Relaxed structures: Cd3STe2

Biaxial strain was applied to Cd3STe2 in the (100) plane. Positive strain is tensile. Indices refer to the conventional cell of the ordered crystal (I-4m2). On the cubic axes of the simpler crystal in which S and Te aren't told apart, (100) is of the type {110}. The atoms and the rest of the lattice relaxed, so that the only stress is the imposed one.

Cd3STe2 (I-4m2), -1% biaxial strain in the (100) plane, relaxed in PBE (GPAW):
{"group": "Imm2", "cell": {"a": 4.474, "b": 4.561, "c": 18.769}, "sites": [["Cd", "2a", 0, 0, 0.1792], ["Cd", "2a", 0, 0, 0.4993], ["Cd", "2a", 0, 0, 0.8196], ["S", "2b", 0, 0.5, 0.7506], ["Te", "2b", 0, 0.5, 0.0906], ["Te", "2b", 0, 0.5, 0.4106]]}

Cd3STe2 (I-4m2), +1% biaxial strain in the (100) plane, relaxed in PBE (GPAW):
{"group": "Imm2", "cell": {"a": 4.481, "b": 4.565, "c": 19.148}, "sites": [["Cd", "2b", 0, 0.5, 0.1789], ["Cd", "2b", 0, 0.5, 0.4994], ["Cd", "2b", 0, 0.5, 0.8201], ["S", "2a", 0, 0, 0.7505], ["Te", "2a", 0, 0, 0.0904], ["Te", "2a", 0, 0, 0.4108]]}

Cd3STe2 (I-4m2), +2% biaxial strain in the (100) plane, relaxed in PBE (GPAW):
{"group": "Imm2", "cell": {"a": 4.446, "b": 4.61, "c": 19.338}, "sites": [["Cd", "2a", 0, 0, 0.1782], ["Cd", "2a", 0, 0, 0.4989], ["Cd", "2a", 0, 0, 0.8198], ["S", "2b", 0, 0.5, 0.751], ["Te", "2b", 0, 0.5, 0.0908], ["Te", "2b", 0, 0.5, 0.4114]]}

Cd3STe2 (I-4m2), +2% biaxial strain in the (100) plane, other dimensions held, relaxed in PBE (GPAW):
{"group": "Imm2", "cell": {"a": 4.52, "b": 4.61, "c": 19.338}, "sites": [["Cd", "2b", 0, 0.5, 0.1786], ["Cd", "2b", 0, 0.5, 0.4994], ["Cd", "2b", 0, 0.5, 0.8203], ["S", "2a", 0, 0, 0.7505], ["Te", "2a", 0, 0, 0.0903], ["Te", "2a", 0, 0, 0.4109]]}
